Relaxed structures from a DFT study of P on Mo's site in MoS2 (P63/mmc)

They can include metastable forms and reference structures, such as a clean host or a free molecule. Learned potentials proposed many of the starting structures, and made any amorphous part.

A periodic cell (Mo37PS76, charge -2, atomic moments summing to 0.7 μB), relaxed in r2SCAN+rVV10:
114
Lattice="-11.1062 -8.2442 0 1.5866 -13.7404 0 -3.1732 -5.4962 12.4361" pbc="T T T"
S -6.348 -18.322 1.547
S -7.942 -15.555 1.549
S -7.897 -10.099 1.543
S -0.004 -7.28 1.541
S -7.904 -21.111 1.561
S -9.545 -18.273 1.56
S -4.775 -15.587 1.555
S -1.619 -15.588 1.553
S -9.519 -12.803 1.556
S -6.346 -12.839 1.55
S -3.198 -12.845 1.555
S -0.031 -12.843 1.611
S -11.122 -10.053 1.572
S -4.743 -10.089 1.557
S -1.573 -10.099 1.573
S -6.327 -7.342 1.551
S -3.16 -7.331 1.558
S -4.768 -4.593 1.554
S -1.594 -4.56 1.556
Mo -6.307 -20.16 3.107
P -9.063 -19.886 3.086
Mo -7.922 -17.369 3.107
Mo -4.765 -17.413 3.11
Mo -6.356 -14.661 3.111
Mo -3.2 -14.672 3.113
Mo -0.047 -14.678 3.12
Mo -9.524 -14.633 3.11
Mo -11.112 -11.892 3.111
Mo -7.913 -11.914 3.11
Mo -4.772 -11.927 3.112
Mo -1.628 -11.938 3.119
Mo -9.472 -9.214 3.108
Mo -6.327 -9.171 3.11
Mo -3.159 -9.168 3.111
Mo -0.023 -9.084 3.108
Mo -4.751 -6.424 3.11
Mo -1.582 -6.385 3.111
Mo -3.196 -3.67 3.112
S -7.917 -21.106 4.64
S -9.547 -18.286 4.642
S -6.351 -18.324 4.669
S -3.183 -18.335 4.667
S -7.943 -15.559 4.67
S -4.777 -15.589 4.668
S -1.623 -15.593 4.675
S -11.109 -15.527 4.678
S -0.057 -12.858 4.652
S -9.518 -12.805 4.664
S -6.348 -12.839 4.671
S -3.205 -12.846 4.674
S -11.116 -10.055 4.654
S -7.898 -10.097 4.676
S -4.744 -10.088 4.665
S -1.571 -10.093 4.652
S -6.331 -7.341 4.667
S -3.161 -7.33 4.663
S -1.594 -4.561 4.666
S -11.106 -22.899 7.766
S -9.52 -20.152 7.769
S -6.345 -20.15 7.771
S -11.105 -17.403 7.768
S -7.932 -17.405 7.771
S -4.758 -17.404 7.774
S -1.586 -17.405 7.772
S -12.693 -14.656 7.773
S -9.519 -14.655 7.771
S -6.344 -14.657 7.773
S -3.172 -14.656 7.771
S -11.106 -11.908 7.77
S -7.932 -11.908 7.772
S -4.759 -11.907 7.771
S -1.585 -11.909 7.766
S -9.519 -9.157 7.768
S -6.345 -9.158 7.771
S -3.173 -9.158 7.77
S -4.759 -6.411 7.774
Mo -9.52 -23.816 9.325
Mo -11.107 -21.069 9.324
Mo -7.933 -21.068 9.326
Mo -12.692 -18.322 9.325
Mo -9.52 -18.321 9.326
Mo -6.345 -18.32 9.33
Mo -3.173 -18.321 9.331
Mo -11.106 -15.573 9.328
Mo -7.933 -15.573 9.327
Mo -4.758 -15.573 9.33
Mo -1.585 -15.573 9.327
Mo -12.693 -12.824 9.329
Mo -9.52 -12.824 9.329
Mo -6.345 -12.825 9.328
Mo -3.172 -12.824 9.327
Mo -7.933 -10.075 9.326
Mo -4.759 -10.076 9.328
Mo -6.346 -7.327 9.33
Mo -3.174 -7.328 9.33
S -11.105 -22.9 10.883
S -7.932 -22.899 10.883
S -12.691 -20.152 10.883
S -9.52 -20.153 10.882
S -6.346 -20.151 10.886
S -11.106 -17.405 10.883
S -7.933 -17.404 10.884
S -4.757 -17.405 10.891
S -1.586 -17.404 10.886
S -12.692 -14.655 10.887
S -9.519 -14.656 10.885
S -6.346 -14.656 10.886
S -3.17 -14.655 10.886
S -11.106 -11.906 10.885
S -7.932 -11.907 10.884
S -4.758 -11.908 10.884
S -6.346 -9.16 10.884
S -3.172 -9.161 10.885
S -4.76 -6.41 10.891

A periodic cell (Mo37PS76, atomic moments summing to 0.8 μB), relaxed in r2SCAN+rVV10:
114
Lattice="-11.1062 -8.2442 0 1.5866 -13.7404 0 -3.1732 -5.4962 12.4361" pbc="T T T"
S -0.138 -12.975 1.374
S -1.645 -15.675 1.487
S -4.775 -15.636 1.538
S -6.35 -12.889 1.542
S -3.221 -12.881 1.493
S -11.059 -10.125 1.521
S -1.577 -10.09 1.54
S -1.578 -4.622 1.539
S -6.335 -18.37 1.575
S -7.939 -15.653 1.563
S -9.501 -12.879 1.554
S -7.892 -10.133 1.553
S -4.751 -10.116 1.55
S -6.343 -7.367 1.563
S -3.159 -7.362 1.554
S 0.015 -7.36 1.564
S -4.758 -4.638 1.551
S -8.003 -21.114 1.723
S -9.592 -18.51 1.744
Mo -0.045 -14.72 2.96
Mo -1.632 -11.948 3.016
Mo -4.739 -17.447 3.117
Mo -9.505 -14.703 3.121
Mo -6.345 -14.713 3.106
Mo -3.18 -14.707 3.067
Mo -7.91 -11.966 3.111
Mo -4.763 -11.969 3.089
Mo -11.1 -11.948 3.09
Mo -9.454 -9.272 3.136
Mo -6.326 -9.203 3.116
Mo -3.161 -9.2 3.103
Mo -0.032 -9.157 3.148
Mo -4.743 -6.459 3.115
Mo -1.573 -6.433 3.11
Mo -3.17 -3.711 3.093
Mo -6.276 -20.179 3.162
Mo -7.888 -17.437 3.159
P -8.968 -19.913 3.362
S -10.932 -20.987 4.282
S -1.565 -15.576 4.612
S -3.15 -12.876 4.62
S -1.598 -10.16 4.645
S -11.142 -10.091 4.606
S -3.145 -18.359 4.667
S -9.529 -18.302 4.748
S -6.291 -18.34 4.714
S -11.107 -15.571 4.69
S -7.913 -15.601 4.69
S -4.736 -15.606 4.656
S -9.515 -12.857 4.661
S -6.326 -12.886 4.662
S -7.877 -10.157 4.689
S -4.737 -10.136 4.654
S -6.292 -7.38 4.694
S -3.15 -7.369 4.664
S -1.579 -4.599 4.657
S -7.843 -21.175 4.753
S -11.107 -22.893 7.768
S -9.522 -20.151 7.776
S -6.346 -20.148 7.776
S -11.107 -17.401 7.772
S -7.933 -17.401 7.777
S -4.76 -17.401 7.773
S -1.589 -17.402 7.768
S -12.694 -14.653 7.771
S -9.521 -14.652 7.774
S -6.348 -14.654 7.773
S -3.174 -14.653 7.768
S -11.108 -11.903 7.77
S -7.936 -11.907 7.772
S -4.76 -11.907 7.769
S -1.584 -11.909 7.768
S -9.522 -9.158 7.773
S -6.348 -9.159 7.771
S -3.173 -9.158 7.77
S -4.76 -6.41 7.772
Mo -9.523 -23.813 9.327
Mo -11.108 -21.067 9.33
Mo -7.934 -21.066 9.328
Mo -12.694 -18.32 9.325
Mo -9.521 -18.318 9.329
Mo -6.346 -18.316 9.33
Mo -3.174 -18.318 9.328
Mo -11.108 -15.568 9.328
Mo -7.934 -15.568 9.33
Mo -4.76 -15.568 9.327
Mo -1.587 -15.569 9.322
Mo -12.695 -12.82 9.323
Mo -9.522 -12.82 9.328
Mo -6.347 -12.821 9.326
Mo -3.173 -12.822 9.325
Mo -7.934 -10.075 9.326
Mo -4.76 -10.075 9.325
Mo -6.346 -7.327 9.327
Mo -3.173 -7.326 9.327
S -11.111 -22.901 10.884
S -7.934 -22.899 10.882
S -12.695 -20.15 10.882
S -9.52 -20.15 10.885
S -6.346 -20.151 10.883
S -11.11 -17.401 10.882
S -7.935 -17.4 10.884
S -4.759 -17.399 10.883
S -1.587 -17.4 10.88
S -9.522 -14.652 10.884
S -6.346 -14.652 10.883
S -3.171 -14.654 10.882
S -12.694 -14.65 10.883
S -11.112 -11.906 10.884
S -7.934 -11.906 10.883
S -4.759 -11.907 10.88
S -6.346 -9.161 10.88
S -3.174 -9.159 10.88
S -4.76 -6.412 10.882

A periodic cell (Mo17PS36, charge -1), relaxed in r2SCAN+rVV10:
54
Lattice="9.5196 0 0 4.7598 8.2442 0 0 0 12.4361" pbc="T T T"
S 4.751 0.906 1.549
S 1.552 0.89 1.611
S 3.158 3.66 1.579
S 6.333 3.653 1.595
S 9.48 3.652 1.612
S 4.739 6.408 1.597
S 7.948 6.423 1.556
S 11.088 6.416 1.556
S 7.975 0.94 1.715
P 9.671 1.93 3.044
Mo 3.194 1.82 3.124
Mo 4.739 4.567 3.131
Mo 7.9 4.623 3.118
Mo 11.101 4.605 3.124
Mo 6.365 7.278 3.118
Mo 9.505 7.324 3.129
Mo 6.271 1.814 3.154
Mo 12.639 7.275 3.154
S 1.52 0.894 4.575
S 9.469 3.61 4.573
S 4.726 0.899 4.718
S 7.91 0.9 4.653
S 3.15 3.654 4.676
S 6.34 3.67 4.672
S 4.759 6.405 4.672
S 7.941 6.419 4.685
S 11.07 6.396 4.712
S 3.168 1.829 7.765
S 6.345 1.828 7.762
S 9.516 1.83 7.766
S 4.756 4.577 7.767
S 7.932 4.577 7.766
S 11.101 4.576 7.765
S 6.343 7.327 7.766
S 9.517 7.327 7.766
S 12.689 7.328 7.762
Mo 1.587 0.918 9.321
Mo 4.762 0.919 9.319
Mo 7.934 0.918 9.318
Mo 3.173 3.665 9.32
Mo 6.348 3.664 9.319
Mo 9.52 3.666 9.322
Mo 4.76 6.416 9.319
Mo 7.934 6.415 9.321
Mo 11.109 6.415 9.319
S 3.169 1.83 10.876
S 6.345 1.828 10.876
S 9.515 1.829 10.875
S 4.756 4.578 10.873
S 7.928 4.577 10.874
S 11.103 4.579 10.875
S 6.342 7.327 10.876
S 9.519 7.327 10.874
S 12.688 7.33 10.876

A periodic cell (Mo17PS36, atomic moments summing to 0.9 μB), relaxed in r2SCAN+rVV10:
54
Lattice="9.5196 0 0 4.7598 8.2442 0 0 0 12.4361" pbc="T T T"
S 4.758 0.916 1.517
S 7.969 6.427 1.532
S 11.09 6.415 1.513
S 1.556 0.914 1.623
S 7.956 0.925 1.623
S 9.506 3.632 1.629
S 3.176 3.671 1.551
S 6.354 3.676 1.555
S 4.77 6.428 1.559
Mo 3.219 1.841 3.1
Mo 6.277 1.832 3.1
P 9.529 1.847 3.125
Mo 4.758 4.585 3.1
Mo 7.925 4.628 3.101
Mo 11.128 4.618 3.101
Mo 6.401 7.293 3.099
Mo 9.531 7.336 3.1
Mo 12.639 7.271 3.097
S 1.559 0.911 4.584
S 7.955 0.924 4.583
S 9.508 3.634 4.583
S 3.177 3.671 4.65
S 6.353 3.675 4.645
S 4.77 6.428 4.638
S 4.758 0.914 4.684
S 7.968 6.428 4.668
S 11.093 6.416 4.687
S 3.172 1.831 7.774
S 6.346 1.83 7.773
S 9.519 1.831 7.774
S 4.759 4.579 7.775
S 7.934 4.578 7.774
S 11.105 4.578 7.773
S 6.345 7.328 7.774
S 9.52 7.329 7.776
S 12.693 7.329 7.773
Mo 1.59 0.92 9.327
Mo 4.764 0.921 9.328
Mo 7.937 0.92 9.327
Mo 3.176 3.667 9.328
Mo 6.351 3.667 9.327
Mo 9.523 3.667 9.327
Mo 4.764 6.417 9.328
Mo 7.937 6.416 9.328
Mo 11.111 6.416 9.327
S 3.17 1.831 10.882
S 6.348 1.831 10.882
S 9.519 1.831 10.88
S 4.758 4.58 10.88
S 7.932 4.578 10.88
S 11.104 4.579 10.881
S 6.346 7.33 10.881
S 9.52 7.328 10.88
S 12.691 7.33 10.882

A periodic cell (Mo17PS36, atomic moments summing to 0.8 μB), relaxed in r2SCAN+rVV10:
54
Lattice="9.5196 0 0 4.7598 8.2442 0 0 0 12.4361" pbc="T T T"
S 1.727 0.791 1.382
S 4.81 0.902 1.492
S 3.15 3.669 1.531
S 6.337 3.669 1.541
S 8.011 6.318 1.508
S 4.731 6.414 1.515
S 11.095 6.412 1.512
S 8.017 0.916 1.689
S 9.597 3.51 1.714
Mo 3.219 1.81 3.022
Mo 6.407 7.296 2.96
Mo 6.288 1.844 3.124
Mo 4.733 4.578 3.081
Mo 7.906 4.569 3.128
Mo 11.118 4.636 3.125
Mo 9.531 7.322 3.081
Mo 12.628 7.268 3.119
P 8.971 2.112 3.325
S 1.469 0.984 4.344
S 3.168 3.63 4.62
S 4.797 6.447 4.59
S 7.903 6.449 4.623
S 4.721 0.907 4.653
S 7.86 0.876 4.727
S 6.295 3.692 4.674
S 9.526 3.715 4.715
S 11.073 6.431 4.705
S 3.179 1.829 7.76
S 6.353 1.833 7.764
S 9.533 1.828 7.764
S 4.767 4.58 7.763
S 7.94 4.58 7.764
S 11.114 4.579 7.762
S 6.355 7.33 7.762
S 9.526 7.33 7.765
S 12.702 7.328 7.763
Mo 1.601 0.917 9.321
Mo 4.771 0.92 9.318
Mo 7.947 0.92 9.315
Mo 3.185 3.666 9.314
Mo 6.358 3.667 9.318
Mo 9.531 3.665 9.314
Mo 4.773 6.416 9.316
Mo 7.944 6.414 9.317
Mo 11.118 6.415 9.316
S 3.183 1.833 10.871
S 6.359 1.831 10.872
S 9.528 1.83 10.87
S 4.767 4.58 10.87
S 7.943 4.574 10.87
S 11.112 4.579 10.87
S 6.356 7.323 10.872
S 9.528 7.327 10.869
S 12.699 7.331 10.87

A periodic cell (Mo37PS76, atomic moments summing to 0.8 μB), relaxed in r2SCAN+rVV10:
114
Lattice="-11.1062 -8.2442 0 1.5866 -13.7404 0 -3.1732 -5.4962 12.4361" pbc="T T T"
S -9.387 -7.431 1.392
S -6.356 -18.291 1.542
S -1.63 -15.581 1.55
S -9.533 -12.838 1.547
S -6.352 -12.833 1.544
S -11.151 -10.08 1.52
S -7.883 -10.139 1.489
S -4.75 -10.088 1.536
S -6.3 -7.343 1.495
S -3.168 -7.334 1.542
S -4.772 -4.583 1.542
S -1.603 -4.59 1.546
S -7.95 -15.561 1.562
S -4.779 -15.564 1.56
S -3.178 -12.82 1.557
S -1.598 -10.077 1.567
S -0.001 -7.358 1.559
S -9.448 -18.468 1.74
S 0.064 -12.821 1.714
Mo -6.301 -20.148 3.022
Mo -9.475 -9.18 2.968
Mo -7.905 -17.36 3.148
Mo -4.769 -17.405 3.103
Mo -9.537 -14.658 3.116
Mo -3.196 -14.65 3.118
Mo -0.064 -14.72 3.131
Mo -6.364 -14.641 3.116
Mo -11.117 -11.903 3.087
Mo -7.937 -11.916 3.092
Mo -4.774 -11.912 3.105
Mo -6.345 -9.17 3.067
Mo -3.192 -9.155 3.111
Mo -4.757 -6.423 3.087
Mo -1.592 -6.417 3.107
Mo -3.195 -3.672 3.101
Mo -1.658 -11.889 3.153
Mo -0.043 -9.147 3.152
P -10.084 -19.87 3.35
S -8.074 -20.964 4.317
S -6.335 -18.358 4.645
S -11.076 -10.049 4.606
S -7.955 -10.045 4.615
S -6.364 -7.34 4.619
S -9.516 -18.264 4.74
S -3.187 -18.339 4.652
S -11.13 -15.556 4.684
S -4.782 -15.576 4.666
S -1.64 -15.609 4.686
S -7.941 -15.529 4.692
S -0.094 -12.878 4.742
S -9.537 -12.811 4.653
S -6.362 -12.808 4.665
S -3.226 -12.825 4.688
S -4.789 -10.071 4.652
S -1.643 -10.05 4.706
S -3.189 -7.322 4.66
S -1.593 -4.576 4.653
S -11.103 -22.9 7.769
S -9.516 -20.154 7.772
S -6.346 -20.154 7.765
S -11.105 -17.405 7.772
S -7.93 -17.405 7.769
S -4.757 -17.404 7.769
S -1.581 -17.406 7.767
S -12.69 -14.657 7.769
S -9.517 -14.656 7.768
S -6.341 -14.656 7.771
S -3.171 -14.656 7.772
S -11.102 -11.907 7.765
S -7.928 -11.907 7.766
S -4.756 -11.908 7.772
S -1.586 -11.908 7.775
S -9.516 -9.155 7.765
S -6.343 -9.16 7.767
S -3.172 -9.16 7.771
S -4.757 -6.413 7.768
Mo -9.516 -23.816 9.322
Mo -11.105 -21.07 9.328
Mo -7.93 -21.069 9.327
Mo -12.692 -18.321 9.328
Mo -9.518 -18.322 9.325
Mo -6.343 -18.323 9.324
Mo -3.169 -18.321 9.321
Mo -11.104 -15.574 9.324
Mo -7.93 -15.573 9.324
Mo -4.756 -15.574 9.328
Mo -1.583 -15.575 9.323
Mo -12.688 -12.825 9.324
Mo -9.516 -12.824 9.322
Mo -6.343 -12.825 9.325
Mo -3.171 -12.826 9.33
Mo -7.931 -10.076 9.321
Mo -4.759 -10.077 9.326
Mo -6.345 -7.329 9.323
Mo -3.172 -7.328 9.325
S -11.104 -22.903 10.881
S -7.929 -22.902 10.879
S -12.69 -20.153 10.884
S -9.517 -20.153 10.882
S -6.342 -20.152 10.88
S -11.104 -17.405 10.88
S -7.929 -17.404 10.879
S -4.753 -17.407 10.882
S -1.582 -17.406 10.878
S -12.689 -14.657 10.88
S -9.516 -14.656 10.877
S -6.343 -14.656 10.881
S -3.167 -14.661 10.885
S -11.101 -11.907 10.876
S -7.93 -11.906 10.877
S -4.758 -11.908 10.883
S -6.345 -9.159 10.879
S -3.172 -9.159 10.882
S -4.759 -6.409 10.88

A periodic cell (Mo17PS36, charge +1, net moment 2 μB), relaxed in HSE06:
54
Lattice="9.5196 0 0 4.7598 8.2442 0 0 0 12.4361" pbc="T T T"
S 1.654 0.852 1.474
S 4.764 0.87 1.535
S 7.873 0.862 1.472
S 4.758 6.328 1.544
S 3.121 3.667 1.633
S 6.385 3.683 1.63
S 7.962 6.349 1.605
S 11.082 6.357 1.593
S 9.508 3.44 1.956
P 9.523 1.229 2.821
Mo 3.229 1.796 3.091
Mo 6.285 1.81 3.085
Mo 4.745 4.544 3.132
Mo 6.32 7.277 3.075
Mo 9.524 7.326 3.138
Mo 12.706 7.27 3.08
Mo 7.916 4.64 3.246
Mo 11.107 4.639 3.243
S 1.481 1.032 4.469
S 8.038 1.045 4.467
S 4.76 6.395 4.649
S 4.767 0.905 4.669
S 3.173 3.627 4.683
S 6.328 3.635 4.681
S 7.888 6.514 4.694
S 11.15 6.506 4.708
S 9.509 3.858 4.822
S 3.17 1.825 7.786
S 6.348 1.825 7.786
S 9.519 1.828 7.786
S 4.759 4.576 7.785
S 7.934 4.579 7.784
S 11.104 4.579 7.784
S 6.344 7.329 7.785
S 9.519 7.328 7.787
S 12.695 7.329 7.785
Mo 1.588 0.917 9.321
Mo 4.763 0.917 9.319
Mo 7.938 0.917 9.321
Mo 3.175 3.665 9.317
Mo 6.351 3.665 9.316
Mo 9.523 3.666 9.315
Mo 4.763 6.412 9.317
Mo 7.936 6.413 9.317
Mo 11.11 6.413 9.316
S 4.758 4.574 10.849
S 6.345 7.322 10.85
S 12.693 7.322 10.85
S 3.172 1.831 10.852
S 6.347 1.831 10.851
S 9.519 1.833 10.852
S 7.934 4.577 10.85
S 11.103 4.577 10.851
S 9.52 7.323 10.851

A periodic cell (Mo17PS36, net moment 1 μB), relaxed in HSE06:
54
Lattice="9.5196 0 0 4.7598 8.2442 0 0 0 12.4361" pbc="T T T"
S 7.753 0.732 1.37
S 4.702 0.851 1.517
S 11.045 6.275 1.519
S 4.806 6.359 1.549
S 3.176 3.61 1.574
S 6.365 3.637 1.555
S 7.955 6.356 1.556
S 1.491 0.851 1.72
S 9.443 3.488 1.732
Mo 6.291 1.773 3.008
Mo 12.64 7.236 2.965
Mo 3.216 1.796 3.133
Mo 4.775 4.529 3.093
Mo 11.139 4.531 3.137
Mo 7.911 4.572 3.142
Mo 6.415 7.225 3.137
Mo 9.521 7.268 3.088
P 10.047 2.063 3.338
S 8.114 0.981 4.246
S 4.813 0.861 4.632
S 6.348 3.577 4.612
S 4.731 6.394 4.582
S 11.145 6.403 4.618
S 1.657 0.804 4.721
S 3.219 3.635 4.667
S 9.501 3.669 4.714
S 7.99 6.379 4.687
S 3.169 1.83 7.786
S 6.343 1.826 7.785
S 9.508 1.826 7.787
S 4.753 4.578 7.783
S 7.926 4.576 7.784
S 11.101 4.578 7.785
S 6.338 7.326 7.785
S 9.516 7.328 7.786
S 12.685 7.33 7.784
Mo 1.582 0.917 9.317
Mo 4.758 0.917 9.32
Mo 7.929 0.916 9.325
Mo 3.17 3.665 9.319
Mo 6.343 3.664 9.316
Mo 9.516 3.663 9.317
Mo 4.755 6.414 9.317
Mo 7.931 6.413 9.317
Mo 11.105 6.413 9.319
S 3.163 1.829 10.854
S 6.339 1.832 10.854
S 9.514 1.83 10.855
S 4.753 4.578 10.851
S 7.927 4.577 10.851
S 11.099 4.574 10.852
S 6.34 7.328 10.851
S 9.513 7.324 10.852
S 12.687 7.322 10.855

A periodic cell (Mo17PS36, charge -1), relaxed in HSE06:
54
Lattice="9.5196 0 0 4.7598 8.2442 0 0 0 12.4361" pbc="T T T"
S 7.762 0.757 1.363
S 4.707 0.848 1.517
S 11.07 6.308 1.522
S 3.174 3.606 1.577
S 6.368 3.639 1.562
S 4.802 6.346 1.561
S 7.948 6.364 1.576
S 1.469 0.843 1.726
S 9.451 3.511 1.726
Mo 6.303 1.765 3.001
Mo 12.672 7.23 2.998
Mo 3.209 1.777 3.126
Mo 4.772 4.522 3.099
Mo 11.127 4.545 3.128
Mo 7.922 4.571 3.14
Mo 6.381 7.229 3.14
Mo 9.528 7.274 3.088
P 10.031 2.069 3.307
S 8.131 0.966 4.239
S 4.814 0.863 4.63
S 6.354 3.571 4.604
S 4.732 6.37 4.605
S 11.144 6.399 4.624
S 1.642 0.803 4.701
S 3.204 3.622 4.655
S 9.501 3.68 4.702
S 7.982 6.383 4.668
S 3.169 1.83 7.786
S 6.343 1.825 7.785
S 9.509 1.827 7.786
S 4.754 4.577 7.783
S 7.927 4.576 7.783
S 11.101 4.579 7.786
S 6.338 7.327 7.784
S 9.517 7.328 7.786
S 12.685 7.33 7.783
Mo 1.582 0.917 9.318
Mo 4.758 0.917 9.322
Mo 7.929 0.915 9.327
Mo 3.17 3.664 9.32
Mo 6.344 3.663 9.317
Mo 9.516 3.664 9.318
Mo 4.756 6.413 9.316
Mo 7.93 6.413 9.316
Mo 11.105 6.413 9.321
S 3.163 1.829 10.856
S 6.34 1.831 10.858
S 9.514 1.83 10.857
S 4.754 4.577 10.852
S 7.927 4.578 10.852
S 11.099 4.574 10.855
S 6.341 7.327 10.853
S 9.512 7.324 10.854
S 12.689 7.323 10.857

A periodic cell (Mo17PS36, charge -2, net moment 1 μB), relaxed in HSE06:
54
Lattice="9.5196 0 0 4.7598 8.2442 0 0 0 12.4361" pbc="T T T"
S 1.608 0.878 1.574
S 4.764 0.917 1.554
S 7.915 0.904 1.627
S 3.185 3.673 1.571
S 6.364 3.658 1.594
S 9.498 3.705 1.576
S 4.762 6.427 1.595
S 7.965 6.434 1.564
S 11.107 6.418 1.562
Mo 3.203 1.828 3.106
Mo 6.308 1.816 3.117
P 9.971 2.094 3.085
Mo 4.769 4.582 3.109
Mo 7.934 4.631 3.105
Mo 11.114 4.605 3.106
Mo 6.388 7.301 3.106
Mo 9.53 7.337 3.11
Mo 12.663 7.302 3.119
S 1.596 0.882 4.622
S 7.886 0.884 4.642
S 3.182 3.671 4.643
S 6.366 3.664 4.626
S 9.494 3.689 4.622
S 4.768 6.425 4.627
S 7.963 6.431 4.65
S 4.754 0.914 4.667
S 11.101 6.408 4.66
S 3.178 1.836 7.79
S 6.353 1.834 7.787
S 9.523 1.836 7.789
S 4.766 4.584 7.789
S 7.939 4.582 7.79
S 11.111 4.582 7.789
S 6.35 7.333 7.79
S 9.525 7.333 7.791
S 12.699 7.335 7.786
Mo 1.594 0.923 9.325
Mo 4.769 0.924 9.327
Mo 7.94 0.921 9.325
Mo 3.182 3.671 9.326
Mo 6.356 3.669 9.325
Mo 9.528 3.67 9.327
Mo 4.767 6.42 9.327
Mo 7.941 6.419 9.326
Mo 11.117 6.419 9.324
S 3.177 1.836 10.863
S 6.355 1.833 10.866
S 9.523 1.834 10.863
S 4.766 4.583 10.863
S 7.938 4.582 10.862
S 11.112 4.583 10.862
S 6.351 7.333 10.862
S 9.527 7.331 10.861
S 12.698 7.334 10.864

A periodic cell (Mo17PS36, charge -3), relaxed in HSE06:
54
Lattice="9.5196 0 0 4.7598 8.2442 0 0 0 12.4361" pbc="T T T"
S 1.621 0.876 1.567
S 4.763 0.916 1.554
S 7.88 0.884 1.571
S 3.181 3.67 1.574
S 6.363 3.657 1.592
S 9.502 3.712 1.571
S 4.764 6.426 1.594
S 7.959 6.433 1.57
S 11.106 6.42 1.561
Mo 3.205 1.822 3.11
Mo 6.312 1.817 3.108
P 9.977 2.099 3.102
Mo 4.766 4.58 3.109
Mo 7.932 4.627 3.106
Mo 11.11 4.61 3.108
Mo 6.383 7.301 3.111
Mo 9.532 7.338 3.108
Mo 12.667 7.304 3.111
S 1.62 0.876 4.649
S 7.88 0.88 4.649
S 3.18 3.67 4.643
S 6.365 3.66 4.624
S 9.501 3.717 4.647
S 4.762 6.426 4.625
S 7.96 6.429 4.647
S 4.765 0.914 4.663
S 11.106 6.416 4.657
S 3.178 1.832 7.796
S 6.354 1.83 7.79
S 9.518 1.834 7.782
S 4.766 4.587 7.791
S 7.941 4.582 7.796
S 11.111 4.582 7.793
S 6.349 7.335 7.795
S 9.524 7.336 7.795
S 12.7 7.339 7.787
Mo 1.581 0.928 9.324
Mo 4.775 0.927 9.336
Mo 7.942 0.92 9.326
Mo 3.18 3.667 9.325
Mo 6.361 3.659 9.32
Mo 9.528 3.656 9.329
Mo 4.762 6.431 9.333
Mo 7.944 6.423 9.325
Mo 11.121 6.426 9.319
S 3.175 1.836 10.861
S 6.36 1.832 10.866
S 9.52 1.83 10.87
S 4.769 4.582 10.861
S 7.939 4.581 10.856
S 11.11 4.585 10.854
S 6.351 7.335 10.856
S 9.527 7.33 10.858
S 12.696 7.335 10.863

A periodic cell (Mo17PS36, charge +1, net moment 2 μB), relaxed in DD-RSH-CAM:
54
Lattice="9.5196 0 0 4.7598 8.2442 0 0 0 12.4361" pbc="T T T"
S 1.656 0.852 1.473
S 4.764 0.87 1.534
S 7.872 0.862 1.471
S 4.759 6.328 1.546
S 3.121 3.667 1.633
S 6.385 3.683 1.63
S 7.962 6.35 1.607
S 11.082 6.358 1.594
S 9.508 3.444 1.956
P 9.523 1.232 2.822
Mo 3.228 1.794 3.092
Mo 6.285 1.809 3.086
Mo 4.744 4.541 3.132
Mo 6.32 7.279 3.076
Mo 9.524 7.327 3.139
Mo 12.706 7.269 3.08
Mo 7.916 4.64 3.247
Mo 11.107 4.638 3.243
S 1.483 1.031 4.471
S 8.037 1.045 4.468
S 4.76 6.394 4.648
S 4.767 0.905 4.67
S 3.172 3.627 4.683
S 6.328 3.635 4.68
S 7.888 6.514 4.693
S 11.151 6.505 4.708
S 9.509 3.857 4.825
S 3.17 1.825 7.787
S 6.347 1.825 7.786
S 9.519 1.827 7.786
S 4.758 4.575 7.785
S 7.934 4.578 7.784
S 11.103 4.578 7.784
S 6.343 7.328 7.786
S 9.518 7.328 7.788
S 12.694 7.328 7.785
Mo 1.588 0.917 9.32
Mo 4.763 0.917 9.319
Mo 7.939 0.917 9.32
Mo 3.175 3.665 9.316
Mo 6.351 3.665 9.315
Mo 9.523 3.666 9.315
Mo 4.764 6.412 9.316
Mo 7.936 6.413 9.316
Mo 11.11 6.413 9.315
S 4.758 4.574 10.847
S 7.933 4.577 10.849
S 6.345 7.322 10.849
S 9.519 7.323 10.85
S 12.693 7.322 10.848
S 3.171 1.831 10.851
S 6.347 1.831 10.85
S 9.519 1.833 10.851
S 11.103 4.577 10.85

A periodic cell (Mo17PS36, net moment 1 μB), relaxed in DD-RSH-CAM:
54
Lattice="9.5196 0 0 4.7598 8.2442 0 0 0 12.4361" pbc="T T T"
S 7.752 0.732 1.367
S 4.703 0.851 1.517
S 11.046 6.276 1.519
S 4.806 6.359 1.549
S 3.176 3.611 1.575
S 6.366 3.637 1.556
S 7.955 6.357 1.557
S 1.493 0.851 1.719
S 9.444 3.491 1.73
Mo 6.29 1.771 3.009
Mo 12.641 7.235 2.964
Mo 3.216 1.796 3.133
Mo 4.775 4.529 3.094
Mo 11.139 4.531 3.137
Mo 7.913 4.571 3.142
Mo 6.414 7.227 3.137
Mo 9.521 7.268 3.088
P 10.044 2.063 3.338
S 8.111 0.978 4.246
S 4.812 0.861 4.633
S 6.349 3.577 4.611
S 4.731 6.393 4.583
S 11.145 6.403 4.617
S 1.658 0.804 4.723
S 3.218 3.635 4.666
S 9.501 3.67 4.715
S 7.991 6.38 4.687
S 3.169 1.83 7.787
S 6.343 1.825 7.785
S 9.508 1.826 7.787
S 4.753 4.578 7.784
S 7.926 4.576 7.784
S 11.101 4.578 7.786
S 6.338 7.326 7.785
S 9.516 7.328 7.787
S 12.685 7.33 7.784
Mo 1.582 0.918 9.317
Mo 4.758 0.918 9.321
Mo 7.929 0.916 9.325
Mo 3.17 3.665 9.319
Mo 6.343 3.664 9.316
Mo 9.517 3.663 9.317
Mo 4.755 6.414 9.317
Mo 7.931 6.414 9.316
Mo 11.105 6.413 9.319
S 4.753 4.578 10.85
S 3.163 1.829 10.853
S 6.339 1.832 10.854
S 9.514 1.83 10.854
S 7.927 4.577 10.85
S 11.099 4.574 10.852
S 6.34 7.328 10.851
S 9.513 7.324 10.851
S 12.687 7.322 10.855
